Relaxed structures: Sr2ScNbO6

One point defect at a time was put into Sr2ScNbO6: O vacancy (4-fold site); O vacancy (6-fold site); Nb-on-Sr antisite. The perfect cell has 30 atoms. Its lattice was held, and the atoms relaxed.

A neutral O vacancy (6-fold site) in Sr2ScNbO6 (I4/m), 30-atom cell, relaxed in PBE (Quantum ESPRESSO):
29
Lattice="0 5.7048 0 5.7048 0 0 2.8524 2.8524 -12.3125" pbc="T T T"
Sc 5.705 5.705 -12.281
O 2.852 2.852 -10.308
Sr 5.705 2.852 -10.246
Sr 2.852 5.705 -10.246
O 5.705 5.705 -10.208
Sc 2.852 2.852 -8.237
O 4.561 4.058 -8.193
O 7.351 4.561 -8.193
Nb 5.705 5.705 -8.19
O 4.058 6.848 -8.193
O 6.848 7.351 -8.193
Sr 5.705 2.852 -6.165
Sr 2.852 5.705 -6.165
O 5.705 5.705 -6.2
O 1.731 1.218 -4.141
O 4.487 1.731 -4.141
Nb 2.852 2.852 -4.069
O 1.218 3.973 -4.141
O 3.973 4.487 -4.141
Sc 5.705 5.705 -4.123
O 2.852 2.852 -2.076
Sr 5.705 2.852 -2.036
Sr 2.852 5.705 -2.036
O 5.705 5.705 -2.02
O 4.036 1.104 -0.002
O 1.104 1.669 -0.002
O 4.601 4.036 -0.002
O 1.669 4.601 -0.002
Nb 5.705 5.705 -0.006
